BaSr2Zr3O9 (P4/mmm)

This crystal was built from BaSr2Ti3O9 (P4/mmm; itself made from SrTiO3 by substitution) by replacing Ti by Zr.

VASP relaxed the cell in PBEsol, with PBE PAW potentials (O, Sr_sv, Zr_sv, Ba_sv), a 520 eV cutoff, Gaussian smearing of 0.02 eV. A copy was also relaxed with the machine-learned potential MACE-MPA-0.

Computing times, on virtual CPUs of a shared server
Method | k-points | One run
PBEsol (VASP) | 6×6×2 | 2.3 min on 2 CPUs
MACE-MPA-0 | n/a | under 1 s on 1 CPU
One run is the wall time to compute the 15-atom cell from scratch, at fixed geometry with those k-points, plus any analysis of its bands, orbitals and charges, which differs between methods.

A machine-learned potential finds that this structure, once disturbed, distorts and gains at least 9 meV per atom.

The crystal is tetragonal (P4/mmm). Its primitive cell in extended XYZ format, in Å:
15
Lattice="4.1526 0 0 0 4.1526 0 0 0 12.4567" pbc="T T T"
O 2.076 0 10.316
O 2.076 2.076 8.291
O 0 2.076 10.316
O 2.076 0 2.141
O 2.076 2.076 0
O 0 2.076 2.141
O 2.076 0 6.228
O 2.076 2.076 4.166
O 0 2.076 6.228
Zr 2.076 2.076 10.346
Zr 2.076 2.076 2.111
Zr 2.076 2.076 6.228
Sr 0 0 8.288
Sr 0 0 4.168
Ba 0 0 0

Zr has 6 O at 2.05 to 2.11 Å.

Band gap (eV): PBEsol gives 3.19
Formation energy (eV/atom): PBEsol gives −3.373, MACE-MPA-0 gives −3.361
Volume per atom (Å³): PBEsol gives 14.32, MACE-MPA-0 gives 14.99
Harmonic-mean electron mass (m_e): PBEsol gives 0.483

In PBEsol the gap is indirect; the valence edge is mainly O p; the conduction edge is mainly Zr d.

At 0 K, MACE-MPA-0 finds it unstable, with imaginary vibration at the zone centre (down to 71i cm⁻¹).